Relaxed structures: CrCoP

Films of CrCoP with (001) faces were cut to different thicknesses. Each has the bulk's composition, and bare surfaces. The in-plane lattice was held at the bulk's, and all atoms relaxed.

CrCoP (Pnma), spin-polarized, relaxed in PBEsol:
{"group": "Pnma", "cell": {"a": 5.618, "b": 3.484, "c": 6.562}, "sites": [["Co", "4c", 0.1434, 0.25, 0.4371], ["Cr", "4c", 0.0275, 0.25, 0.8285], ["P", "4c", 0.2402, 0.75, 0.6233]]}

CrCoP (Pnma), spin-polarized, relaxed in r2SCAN (doubtful):
{"group": "Pnma", "cell": {"a": 5.827, "b": 3.562, "c": 6.664}, "sites": [["Co", "4c", 0.15, 0.25, 0.4376], ["Cr", "4c", 0.0245, 0.25, 0.8248], ["P", "4c", 0.228, 0.75, 0.6242]]}

The (001) surface of CrCoP (Pnma), 6.6 Å film, spin-polarized, relaxed in PBEsol:
12
Lattice="5.6172 0 0 0 3.4848 0 0 0 18.5481" pbc="T T F"
Cr 0.101 0.871 6.624
P 4.147 2.614 6.772
Co 2.008 2.614 7.283
Co 3.638 0.871 8.048
P 1.507 0.871 8.465
Cr 5.45 2.614 8.773
Cr 2.641 2.614 9.775
P 4.316 0.871 10.084
Co 0.829 0.871 10.5
Co 4.817 2.614 11.265
P 1.339 2.614 11.776
Cr 2.91 0.871 11.924

The (001) surface of CrCoP (Pnma), 6.6 Å film, spin-polarized, relaxed in r2SCAN (doubtful):
12
Lattice="5.8282 0 0 0 3.5609 0 0 0 18.5481" pbc="T T F"
Cr 0.074 0.89 6.424
P 4.241 2.671 6.782
Co 2.096 2.671 7.343
Co 3.786 0.89 8.038
P 1.595 0.89 8.441
Cr 5.692 2.671 8.737
Cr 2.778 2.671 9.811
P 4.509 0.89 10.107
Co 0.872 0.89 10.51
Co 5.01 2.671 11.205
P 1.327 2.671 11.766
Cr 2.988 0.89 12.124

The (001) surface of CrCoP (Pnma), 9.9 Å film, spin-polarized, relaxed in PBEsol:
18
Lattice="5.6172 0 0 0 3.4848 0 0 0 21.8341" pbc="T T F"
Cr 0.059 0.871 6.618
P 4.108 2.614 6.769
Co 1.971 2.614 7.294
Co 3.609 0.871 8.057
P 1.471 0.871 8.452
Cr 5.409 2.614 8.775
Cr 2.666 2.614 9.79
P 4.262 0.871 10.103
Co 0.798 0.871 10.505
Co 4.819 2.614 11.33
P 1.356 2.614 11.731
Cr 2.951 0.871 12.044
Cr 0.208 0.871 13.059
P 4.147 2.614 13.382
Co 2.008 2.614 13.777
Co 3.646 0.871 14.54
P 1.509 0.871 15.065
Cr 5.558 2.614 15.216

The (001) surface of CrCoP (Pnma), 9.9 Å film, spin-polarized, relaxed in r2SCAN (doubtful):
18
Lattice="5.8282 0 0 0 3.5609 0 0 0 21.8341" pbc="T T F"
Cr 0.077 0.89 6.463
P 4.22 2.671 6.726
Co 2.085 2.671 7.303
Co 3.77 0.89 8.03
P 1.574 0.89 8.424
Cr 5.634 2.671 8.734
Cr 2.776 2.671 9.787
P 4.479 0.89 10.103
Co 0.857 0.89 10.494
Co 4.971 2.671 11.34
P 1.349 2.671 11.731
Cr 3.053 0.89 12.047
Cr 0.194 0.89 13.1
P 4.254 2.671 13.41
Co 2.058 2.671 13.804
Co 3.744 0.89 14.531
P 1.608 0.89 15.108
Cr 5.752 2.671 15.371

The (001) surface of CrCoP (Pnma), 13.1 Å film, spin-polarized, relaxed in PBEsol:
24
Lattice="5.6172 0 0 0 3.4848 0 0 0 25.1201" pbc="T T F"
Cr 0.083 0.871 6.613
P 4.122 2.614 6.757
Co 1.988 2.614 7.293
Co 3.631 0.871 8.049
P 1.493 0.871 8.458
Cr 5.422 2.614 8.774
Cr 2.692 2.614 9.784
P 4.282 0.871 10.096
Co 0.813 0.871 10.508
Co 4.826 2.614 11.344
P 1.372 2.614 11.71
Cr 2.98 0.871 12.047
Cr 0.172 0.871 13.074
P 4.18 2.614 13.41
Co 2.018 2.614 13.776
Co 3.621 0.871 14.612
P 1.473 0.871 15.024
Cr 5.501 2.614 15.336
Cr 2.613 2.614 16.346
P 4.302 0.871 16.662
Co 0.823 0.871 17.071
Co 4.797 2.614 17.827
P 1.314 2.614 18.363
Cr 2.891 0.871 18.507

The (001) surface of CrCoP (Pnma), 13.1 Å film, spin-polarized, relaxed in r2SCAN (doubtful):
24
Lattice="5.8282 0 0 0 3.5609 0 0 0 25.1201" pbc="T T F"
Cr 0.084 0.89 6.432
P 4.229 2.671 6.703
Co 2.095 2.671 7.274
Co 3.779 0.89 8.008
P 1.581 0.89 8.391
Cr 5.654 2.671 8.701
Cr 2.782 2.671 9.752
P 4.51 0.89 10.07
Co 0.88 0.89 10.474
Co 4.964 2.671 11.304
P 1.345 2.671 11.726
Cr 3.067 0.89 12.063
Cr 0.153 0.89 13.057
P 4.259 2.671 13.394
Co 2.05 2.671 13.816
Co 3.794 0.89 14.646
P 1.596 0.89 15.05
Cr 5.696 2.671 15.368
Cr 2.739 2.671 16.419
P 4.495 0.89 16.729
Co 0.864 0.89 17.112
Co 5.009 2.671 17.846
P 1.315 2.671 18.417
Cr 2.998 0.89 18.688
